Computed properties of HfPdIn (P63/mmc)

The starting structure is a calculated one from the Alexandria database (agm002234522).

How was it computed?
We optimised the atoms and lattice with plane-wave r2SCAN in our DFT code, keeping the symmetry. For comparison we relaxed it with PBEsol (our DFT code).

Computing times, on virtual CPUs of a shared AMD EPYC server
Method | k-points | One run
r2SCAN (our DFT code) | 9×9×6 | 52 s on 1 CPU
PBEsol (our DFT code) | 9×9×6 | 35 s on 1 CPU
r2SCAN-L (VASP) | 9×9×6 | not given
r2SCAN+SOC (our DFT code) | 9×9×6 | 67 s on 2 CPUs
HSE06 (our DFT code) | 7×7×5 | 65 s on 4 CPUs
HISS (our DFT code) | 7×7×5 | 59 s on 4 CPUs
One run is the wall time to compute the 6-atom cell from scratch, at fixed geometry with those k-points, plus any analysis of its bands, orbitals and charges, which differs between methods.

The plasma energy is the unscreened one, from the bands' slopes on the Fermi surface, which was sampled on a fine grid of its own, and not on the k-mesh. It is not the plasmon's energy, which is shifted by transitions between bands. Among metals that have been measured, Drude fits to optical data mostly come within 10% of such values for simple and noble metals. They are up to about 40% lower for transition metals and their compounds, and lower still for strongly correlated ones. The mean over directions is a root mean square, and can be far from the value in any one direction: here the values in the basal plane and along c differ by a factor of up to 2.2. Spin-orbit coupling can matter with Hf: in tests on metals with 5d elements, it lowered the plasma energy by 5% typically and 17% at most. The resistivity is only the part that phonons cause in a perfect, ordered crystal, by the Boltzmann equation with harmonic phonons and no thermal expansion. In tests, half of 74 compounds measured 1.1 to 2 times r2SCAN's value, or 1.2 to 2.1 times PBEsol's, in part from their defects. A quarter measured more, carbides often several times as much, and a few about a third less than was computed. Spin-orbit coupling is left out, and can matter with Hf: in tests with Ta, W, Re, Ir and Pt, leaving it out put the resistivity 4 to 36% low. The mean over directions is the inverse of the mean conductivity, and is near a polycrystal's value.

What does the calculation predict?
Property | r2SCAN | PBEsol
Formation energy (eV/atom) | −0.549 | −0.539
Volume per atom (Å³) | 18.75 | 18.31
Resistivity from phonons at 300 K (mean over directions), in μΩ cm | 25.4 | 26.0
Drude plasma energy (mean over directions), in eV | 5.42 | 5.31

It has no band gap in r2SCAN. It has none in HSE06 or HISS either.

What is known of its stability?
At 0 K, r2SCAN finds no imaginary vibration in a supercell of 108 atoms.

Where are the atoms?
The crystal is hexagonal, P63/mmc (No. 194), with a = 4.705 Å, c = 5.867 Å. Its sites are Pd 2c (1/3, 2/3, 1/4); In 2d (2/3, 1/3, 1/4); Hf 2a (0, 0, 0).